Crystal record: Y4Cd2MgZnAs4O4 (I-42m)

This crystal was modelled from Y2CuZnAs2O2 (P-4m2) by replacing Cu by Cd, then replacing 50% of the Zn by Mg in an ordered pattern.

HSE06: hybrid DFT (our DFT code), gave the structure
r2SCAN: meta-GGA DFT (our DFT code), relaxed for itself
SevenNet-0: machine-learned potential, relaxed for itself

Computing times, on virtual CPUs of a shared AMD EPYC server
Method | k-points | One run
HSE06 (our DFT code) | 5×5×5 | 1.8 min on 8 CPUs
HSE06 (VASP) | 3×3×3 | not given
r2SCAN (our DFT code) | 5×5×5 | 2.2 min on 1 CPU
r2SCAN+D3(BJ)-ATM (our DFT code) | 5×5×5 | 1.7 min on 1 CPU
MS-PBEl (VASP) | 5×5×5 | not given
M06-HF (VASP) | 3×3×3 | not given
SevenNet-0 | n/a | under 1 s on 1 CPU
One run is the wall time to compute the 16-atom cell from scratch, at fixed geometry with those k-points, plus any analysis of its bands, orbitals and charges, which differs between methods. Semilocal runs correct the energies, forces and stresses of HSE06 (VASP) for a coarse k-mesh, and a single run's time leaves them out.

The crystal is tetragonal (I-42m). Its primitive cell in extended XYZ format, in Å:
16
Lattice="-4.0363 4.0363 0 -4.0363 -4.0363 0 4.0363 0 9.0356" pbc="T T T"
O -2.018 -2.018 4.492
O -2.018 2.018 4.544
O 0 0 4.518
O -4.036 0 4.518
Cd 0 0 0
Cd -4.036 0 0
Mg -2.018 -2.018 0
Zn -2.018 2.018 0
As 0.027 2.018 7.287
As -0.027 -2.018 7.287
As -6.054 -0.027 1.749
As -2.018 0.027 1.749
Y -4.053 -2.018 3.494
Y -4.019 2.018 3.494
Y 2.018 0.017 5.542
Y -2.018 -0.017 5.542

Property | HSE06 | r2SCAN | SevenNet-0
Band gap (eV) | 1.73 | 1.49 | n/a
Formation energy (eV/atom) | −1.946 | −2.021 | −1.819
Volume per atom (Å³) | 18.40 | 18.39 | 18.93
Bulk modulus (GPa) | n/a | n/a | 67

In HSE06 the gap is indirect. M06-HF typically makes a semiconductor's gap 4.5 eV too wide. The hybrid M06-HF in the program VASP disagrees on the band gap, giving 5.81 eV. Local-orbital LDA in the program CP2K disagrees on the band gap, giving 1.05 eV.

At 0 K, PBEsol in our DFT code finds no imaginary vibration at the zone centre.